Relaxed structures: BeCo

In BeCo, every Be atom was replaced by Ti or Fe. Each began in the structure of BeCo, and the atoms and the lattice relaxed within its symmetry.

FeCo (Pm-3m), held on the lattice of BeCo, spin-polarized, relaxed in PBE (VASP):
{"group": "Pm-3m", "cell": {"a": 2.592}, "sites": [["Co", "1b", 0.5, 0.5, 0.5], ["Fe", "1a", 0, 0, 0]]}

FeCo (Pm-3m), held on the lattice of BeCo, spin-polarized, relaxed in PBEsol (GPAW):
{"group": "Pm-3m", "cell": {"a": 2.576}, "sites": [["Co", "1b", 0.5, 0.5, 0.5], ["Fe", "1a", 0, 0, 0]]}
